Relaxed structures: Ga4PAs3

Hydrostatic pressure was applied to Ga4PAs3. The atoms and the lattice relaxed at each pressure.

Ga4PAs3 (P3m1), relaxed in PW91 (GPAW):
{"group": "P3m1", "cell": {"a": 4.021, "c": 13.249}, "sites": [["As", "1b", "1/3", "2/3", 0.8127], ["As", "1c", "2/3", "1/3", 0.066], ["As", "1c", "2/3", "1/3", 0.5595], ["Ga", "1b", "1/3", "2/3", 0.0013], ["Ga", "1b", "1/3", "2/3", 0.4945], ["Ga", "1c", "2/3", "1/3", 0.2548], ["Ga", "1c", "2/3", "1/3", 0.748], ["P", "1b", "1/3", "2/3", 0.3123]]}

Ga4PAs3 (P3m1), at 1.5 GPa, relaxed in PBE (VASP):
{"group": "P3m1", "cell": {"a": 3.978, "c": 13.114}, "sites": [["As", "1b", "1/3", "2/3", 0.8128], ["As", "1c", "2/3", "1/3", 0.0663], ["As", "1c", "2/3", "1/3", 0.5594], ["Ga", "1b", "1/3", "2/3", 0.0013], ["Ga", "1b", "1/3", "2/3", 0.4939], ["Ga", "1c", "2/3", "1/3", 0.2552], ["Ga", "1c", "2/3", "1/3", 0.7478], ["P", "1b", "1/3", "2/3", 0.3123]]}

Ga4PAs3 (P3m1), at 1.5 GPa, relaxed in PW91 (GPAW):
{"group": "P3m1", "cell": {"a": 3.992, "c": 13.158}, "sites": [["As", "1b", "1/3", "2/3", 0.8128], ["As", "1c", "2/3", "1/3", 0.0661], ["As", "1c", "2/3", "1/3", 0.5596], ["Ga", "1b", "1/3", "2/3", 0.0012], ["Ga", "1b", "1/3", "2/3", 0.4944], ["Ga", "1c", "2/3", "1/3", 0.2548], ["Ga", "1c", "2/3", "1/3", 0.7479], ["P", "1b", "1/3", "2/3", 0.3122]]}

Ga4PAs3 (P3m1), at 3 GPa, relaxed in PBE (VASP):
{"group": "P3m1", "cell": {"a": 3.951, "c": 13.03}, "sites": [["As", "1b", "1/3", "2/3", 0.8128], ["As", "1c", "2/3", "1/3", 0.0664], ["As", "1c", "2/3", "1/3", 0.5594], ["Ga", "1b", "1/3", "2/3", 0.0013], ["Ga", "1b", "1/3", "2/3", 0.4939], ["Ga", "1c", "2/3", "1/3", 0.2552], ["Ga", "1c", "2/3", "1/3", 0.7478], ["P", "1b", "1/3", "2/3", 0.3122]]}

Ga4PAs3 (P3m1), at 3 GPa, relaxed in PW91 (GPAW):
{"group": "P3m1", "cell": {"a": 3.966, "c": 13.076}, "sites": [["As", "1b", "1/3", "2/3", 0.8128], ["As", "1c", "2/3", "1/3", 0.0661], ["As", "1c", "2/3", "1/3", 0.5597], ["Ga", "1b", "1/3", "2/3", 0.0012], ["Ga", "1b", "1/3", "2/3", 0.4944], ["Ga", "1c", "2/3", "1/3", 0.2548], ["Ga", "1c", "2/3", "1/3", 0.7479], ["P", "1b", "1/3", "2/3", 0.3122]]}

Ga4PAs3 (P3m1), at 4.5 GPa, relaxed in PBE (VASP):
{"group": "P3m1", "cell": {"a": 3.927, "c": 12.954}, "sites": [["As", "1b", "1/3", "2/3", 0.8129], ["As", "1c", "2/3", "1/3", 0.0665], ["As", "1c", "2/3", "1/3", 0.5595], ["Ga", "1b", "1/3", "2/3", 0.0012], ["Ga", "1b", "1/3", "2/3", 0.4938], ["Ga", "1c", "2/3", "1/3", 0.2553], ["Ga", "1c", "2/3", "1/3", 0.7477], ["P", "1b", "1/3", "2/3", 0.3121]]}

Ga4PAs3 (P3m1), at 4.5 GPa, relaxed in PW91 (GPAW):
{"group": "P3m1", "cell": {"a": 3.942, "c": 13.001}, "sites": [["As", "1b", "1/3", "2/3", 0.8129], ["As", "1c", "2/3", "1/3", 0.0662], ["As", "1c", "2/3", "1/3", 0.5597], ["Ga", "1b", "1/3", "2/3", 0.0011], ["Ga", "1b", "1/3", "2/3", 0.4943], ["Ga", "1c", "2/3", "1/3", 0.2548], ["Ga", "1c", "2/3", "1/3", 0.7479], ["P", "1b", "1/3", "2/3", 0.3121]]}

Ga4PAs3 (P3m1), at 6 GPa, relaxed in PBE (VASP):
{"group": "P3m1", "cell": {"a": 3.904, "c": 12.884}, "sites": [["As", "1b", "1/3", "2/3", 0.813], ["As", "1c", "2/3", "1/3", 0.0666], ["As", "1c", "2/3", "1/3", 0.5596], ["Ga", "1b", "1/3", "2/3", 0.0012], ["Ga", "1b", "1/3", "2/3", 0.4937], ["Ga", "1c", "2/3", "1/3", 0.2553], ["Ga", "1c", "2/3", "1/3", 0.7477], ["P", "1b", "1/3", "2/3", 0.3121]]}

Ga4PAs3 (P3m1), at 6 GPa, relaxed in PW91 (GPAW):
{"group": "P3m1", "cell": {"a": 3.92, "c": 12.933}, "sites": [["As", "1b", "1/3", "2/3", 0.813], ["As", "1c", "2/3", "1/3", 0.0663], ["As", "1c", "2/3", "1/3", 0.5598], ["Ga", "1b", "1/3", "2/3", 0.0011], ["Ga", "1b", "1/3", "2/3", 0.4942], ["Ga", "1c", "2/3", "1/3", 0.2548], ["Ga", "1c", "2/3", "1/3", 0.7478], ["P", "1b", "1/3", "2/3", 0.312]]}
